Relaxed structures: TiCr2

Biaxial strain was applied to TiCr2 in the (001) plane. Positive strain is tensile. The atoms and the rest of the lattice relaxed, so that the only stress is the imposed one.

TiCr2 (Fd-3m), relaxed in optB86b-vdW (VASP):
{"group": "Fd-3m", "origin": 2, "cell": {"a": 6.795}, "sites": [["Cr", "16c", 0, 0, 0], ["Ti", "8b", 0.125, 0.125, 0.625]]}

TiCr2 (Fd-3m), relaxed in revTPSS (VASP):
{"group": "Fd-3m", "origin": 2, "cell": {"a": 6.77}, "sites": [["Cr", "16c", 0, 0, 0], ["Ti", "8b", 0.125, 0.125, 0.625]]}

TiCr2 (Fd-3m), relaxed in HSEsol (our DFT code):
{"group": "Fd-3m", "origin": 2, "cell": {"a": 6.724}, "sites": [["Cr", "16d", 0, 0, 0.5], ["Ti", "8a", 0.125, 0.125, 0.125]]}

TiCr2 (Fd-3m), -3% biaxial strain in the (001) plane, relaxed in r2SCAN (our DFT code):
{"group": "I4_1/amd", "origin": 2, "cell": {"a": 4.68, "c": 7.048}, "sites": [["Cr", "8d", 0, 0, 0.5], ["Ti", "4a", 0, 0.25, 0.875]]}

TiCr2 (Fd-3m), -3% biaxial strain in the (001) plane, relaxed in PBEsol (our DFT code):
{"group": "I4_1/amd", "origin": 2, "cell": {"a": 4.65, "c": 7.001}, "sites": [["Cr", "8d", 0, 0, 0.5], ["Ti", "4a", 0, 0.25, 0.875]]}

TiCr2 (Fd-3m), -3% biaxial strain in the (001) plane, relaxed in OFR2 (VASP):
{"group": "I4_1/amd", "origin": 2, "cell": {"a": 4.646, "c": 7.004}, "sites": [["Cr", "8d", 0, 0, 0.5], ["Ti", "4a", 0, 0.25, 0.875]]}

TiCr2 (Fd-3m), -3% biaxial strain in the (001) plane, relaxed in revTPSS (VASP):
{"group": "I4_1/amd", "origin": 2, "cell": {"a": 4.644, "c": 6.997}, "sites": [["Cr", "8d", 0, 0, 0.5], ["Ti", "4a", 0, 0.25, 0.875]]}

TiCr2 (Fd-3m), -3% biaxial strain in the (001) plane, relaxed in HSE06 (our DFT code):
{"group": "I4_1/amd", "origin": 2, "cell": {"a": 4.649, "c": 7.012}, "sites": [["Cr", "8d", 0, 0, 0.5], ["Ti", "4a", 0, 0.25, 0.875]]}

TiCr2 (Fd-3m), -3% biaxial strain in the (001) plane, relaxed in HSEsol (our DFT code):
{"group": "I4_1/amd", "origin": 2, "cell": {"a": 4.612, "c": 6.957}, "sites": [["Cr", "8d", 0, 0, 0.5], ["Ti", "4a", 0, 0.25, 0.875]]}

TiCr2 (Fd-3m), -1.5% biaxial strain in the (001) plane, relaxed in r2SCAN (our DFT code):
{"group": "I4_1/amd", "origin": 2, "cell": {"a": 4.752, "c": 6.934}, "sites": [["Cr", "8d", 0, 0, 0.5], ["Ti", "4a", 0, 0.25, 0.875]]}

TiCr2 (Fd-3m), -1.5% biaxial strain in the (001) plane, relaxed in PBEsol (our DFT code):
{"group": "I4_1/amd", "origin": 2, "cell": {"a": 4.721, "c": 6.889}, "sites": [["Cr", "8d", 0, 0, 0.5], ["Ti", "4a", 0, 0.25, 0.875]]}

TiCr2 (Fd-3m), -1.5% biaxial strain in the (001) plane, relaxed in OFR2 (VASP):
{"group": "I4_1/amd", "origin": 2, "cell": {"a": 4.718, "c": 6.888}, "sites": [["Cr", "8d", 0, 0, 0.5], ["Ti", "4a", 0, 0.25, 0.875]]}

TiCr2 (Fd-3m), -1.5% biaxial strain in the (001) plane, relaxed in revTPSS (VASP):
{"group": "I4_1/amd", "origin": 2, "cell": {"a": 4.715, "c": 6.882}, "sites": [["Cr", "8d", 0, 0, 0.5], ["Ti", "4a", 0, 0.25, 0.875]]}

TiCr2 (Fd-3m), -1.5% biaxial strain in the (001) plane, relaxed in HSE06 (our DFT code):
{"group": "I4_1/amd", "origin": 2, "cell": {"a": 4.721, "c": 6.896}, "sites": [["Cr", "8d", 0, 0, 0.5], ["Ti", "4a", 0, 0.25, 0.875]]}

TiCr2 (Fd-3m), -1.5% biaxial strain in the (001) plane, relaxed in HSEsol (our DFT code):
{"group": "I4_1/amd", "origin": 2, "cell": {"a": 4.684, "c": 6.842}, "sites": [["Cr", "8d", 0, 0, 0.5], ["Ti", "4a", 0, 0.25, 0.875]]}

TiCr2 (Fd-3m), +1.5% biaxial strain in the (001) plane, relaxed in r2SCAN (our DFT code):
{"group": "I4_1/amd", "origin": 2, "cell": {"a": 4.897, "c": 6.711}, "sites": [["Cr", "8d", 0, 0, 0.5], ["Ti", "4a", 0, 0.25, 0.875]]}

TiCr2 (Fd-3m), +1.5% biaxial strain in the (001) plane, relaxed in PBEsol (our DFT code):
{"group": "I4_1/amd", "origin": 2, "cell": {"a": 4.865, "c": 6.671}, "sites": [["Cr", "8d", 0, 0, 0.5], ["Ti", "4a", 0, 0.25, 0.875]]}

TiCr2 (Fd-3m), +1.5% biaxial strain in the (001) plane, relaxed in OFR2 (VASP):
{"group": "I4_1/amd", "origin": 2, "cell": {"a": 4.861, "c": 6.661}, "sites": [["Cr", "8d", 0, 0, 0.5], ["Ti", "4a", 0, 0.25, 0.875]]}

TiCr2 (Fd-3m), +1.5% biaxial strain in the (001) plane, relaxed in revTPSS (VASP):
{"group": "I4_1/amd", "origin": 2, "cell": {"a": 4.859, "c": 6.659}, "sites": [["Cr", "8d", 0, 0, 0.5], ["Ti", "4a", 0, 0.25, 0.875]]}

TiCr2 (Fd-3m), +1.5% biaxial strain in the (001) plane, relaxed in HSE06 (our DFT code):
{"group": "I4_1/amd", "origin": 2, "cell": {"a": 4.864, "c": 6.656}, "sites": [["Cr", "8d", 0, 0, 0.5], ["Ti", "4a", 0, 0.25, 0.875]]}

TiCr2 (Fd-3m), +1.5% biaxial strain in the (001) plane, relaxed in HSEsol (our DFT code):
{"group": "I4_1/amd", "origin": 2, "cell": {"a": 4.826, "c": 6.604}, "sites": [["Cr", "8d", 0, 0, 0.5], ["Ti", "4a", 0, 0.25, 0.875]]}

TiCr2 (Fd-3m), +3% biaxial strain in the (001) plane, relaxed in r2SCAN (our DFT code):
{"group": "I4_1/amd", "origin": 2, "cell": {"a": 4.969, "c": 6.597}, "sites": [["Cr", "8d", 0, 0, 0.5], ["Ti", "4a", 0, 0.25, 0.875]]}

TiCr2 (Fd-3m), +3% biaxial strain in the (001) plane, relaxed in PBEsol (our DFT code):
{"group": "I4_1/amd", "origin": 2, "cell": {"a": 4.937, "c": 6.561}, "sites": [["Cr", "8d", 0, 0, 0.5], ["Ti", "4a", 0, 0.25, 0.875]]}

TiCr2 (Fd-3m), +3% biaxial strain in the (001) plane, relaxed in optB86b-vdW (VASP):
{"group": "I4_1/amd", "origin": 2, "cell": {"a": 4.949, "c": 6.565}, "sites": [["Cr", "8d", 0, 0, 0.5], ["Ti", "4a", 0, 0.25, 0.875]]}

TiCr2 (Fd-3m), +3% biaxial strain in the (001) plane, relaxed in OFR2 (VASP):
{"group": "I4_1/amd", "origin": 2, "cell": {"a": 4.933, "c": 6.547}, "sites": [["Cr", "8d", 0, 0, 0.5], ["Ti", "4a", 0, 0.25, 0.875]]}

TiCr2 (Fd-3m), +3% biaxial strain in the (001) plane, relaxed in revTPSS (VASP):
{"group": "I4_1/amd", "origin": 2, "cell": {"a": 4.931, "c": 6.546}, "sites": [["Cr", "8d", 0, 0, 0.5], ["Ti", "4a", 0, 0.25, 0.875]]}

TiCr2 (Fd-3m), +3% biaxial strain in the (001) plane, relaxed in HSE06 (our DFT code):
{"group": "I4_1/amd", "origin": 2, "cell": {"a": 4.936, "c": 6.532}, "sites": [["Cr", "8d", 0, 0, 0.5], ["Ti", "4a", 0, 0.25, 0.875]]}

TiCr2 (Fd-3m), +3% biaxial strain in the (001) plane, relaxed in HSEsol (our DFT code):
{"group": "I4_1/amd", "origin": 2, "cell": {"a": 4.898, "c": 6.484}, "sites": [["Cr", "8d", 0, 0, 0.5], ["Ti", "4a", 0, 0.25, 0.875]]}

TiCr2 (Fd-3m), +3% biaxial strain in the (001) plane, relaxed in LDA (CP2K):
{"group": "I4_1/amd", "origin": 2, "cell": {"a": 4.884, "c": 6.473}, "sites": [["Cr", "8d", 0, 0, 0.5], ["Ti", "4a", 0, 0.25, 0.875]]}

TiCr2 (Fd-3m), +3% biaxial strain in the (001) plane, other dimensions held, relaxed in r2SCAN (our DFT code):
{"group": "I4_1/amd", "origin": 2, "cell": {"a": 4.969, "c": 6.823}, "sites": [["Cr", "8d", 0, 0, 0.5], ["Ti", "4a", 0, 0.25, 0.875]]}

TiCr2 (Fd-3m), +3% biaxial strain in the (001) plane, other dimensions held, relaxed in PBEsol (our DFT code):
{"group": "I4_1/amd", "origin": 2, "cell": {"a": 4.937, "c": 6.779}, "sites": [["Cr", "8d", 0, 0, 0.5], ["Ti", "4a", 0, 0.25, 0.875]]}

TiCr2 (Fd-3m), +3% biaxial strain in the (001) plane, other dimensions held, relaxed in OFR2 (VASP):
{"group": "I4_1/amd", "origin": 2, "cell": {"a": 4.933, "c": 6.773}, "sites": [["Cr", "8d", 0, 0, 0.5], ["Ti", "4a", 0, 0.25, 0.875]]}

TiCr2 (Fd-3m), +3% biaxial strain in the (001) plane, other dimensions held, relaxed in revTPSS (VASP):
{"group": "I4_1/amd", "origin": 2, "cell": {"a": 4.931, "c": 6.77}, "sites": [["Cr", "8d", 0, 0, 0.5], ["Ti", "4a", 0, 0.25, 0.875]]}

TiCr2 (Fd-3m), +3% biaxial strain in the (001) plane, other dimensions held, relaxed in HSE06 (our DFT code):
{"group": "I4_1/amd", "origin": 2, "cell": {"a": 4.936, "c": 6.778}, "sites": [["Cr", "8d", 0, 0, 0.5], ["Ti", "4a", 0, 0.25, 0.875]]}

TiCr2 (Fd-3m), +3% biaxial strain in the (001) plane, other dimensions held, relaxed in HSEsol (our DFT code):
{"group": "I4_1/amd", "origin": 2, "cell": {"a": 4.898, "c": 6.724}, "sites": [["Cr", "8d", 0, 0, 0.5], ["Ti", "4a", 0, 0.25, 0.875]]}
